Relaxed structures: BaSnO3

In BaSnO3, a fraction x of the Sn atoms was replaced by Nb. Every composition used one cell of 15 atoms with 3 of these sites, and the atoms and the lattice relaxed.

Ba3NbSn2O9 (P-3m1), relaxed in PBEsol (VASP):
{"group": "P-3m1", "cell": {"a": 5.886, "c": 7.237}, "sites": [["Ba", "1a", 0, 0, 0], ["Ba", "2d", "1/3", "2/3", 0.6738], ["Nb", "1b", 0, 0, 0.5], ["O", "3e", 0, 0.5, 0], ["O", "6i", 0.1607, 0.3214, 0.3437], ["Sn", "2d", "1/3", "2/3", 0.1681]]}

Ba3Nb2SnO9 (P-3m1), relaxed in r2SCAN (VASP):
{"group": "P-3m1", "cell": {"a": 5.826, "c": 7.123}, "sites": [["Ba", "1a", 0, 0, 0], ["Ba", "2d", "1/3", "2/3", 0.6616], ["Nb", "2d", "1/3", "2/3", 0.1586], ["O", "3e", 0, 0.5, 0], ["O", "6i", 0.1675, 0.335, 0.3319], ["Sn", "1b", 0, 0, 0.5]]}

Ba3Nb2SnO9 (P-3m1), relaxed in PBEsol (VASP):
{"group": "P-3m1", "cell": {"a": 5.794, "c": 7.08}, "sites": [["Ba", "1a", 0, 0, 0], ["Ba", "2d", "1/3", "2/3", 0.6621], ["Nb", "2d", "1/3", "2/3", 0.1582], ["O", "3e", 0, 0.5, 0], ["O", "6i", 0.1681, 0.3362, 0.3313], ["Sn", "1b", 0, 0, 0.5]]}
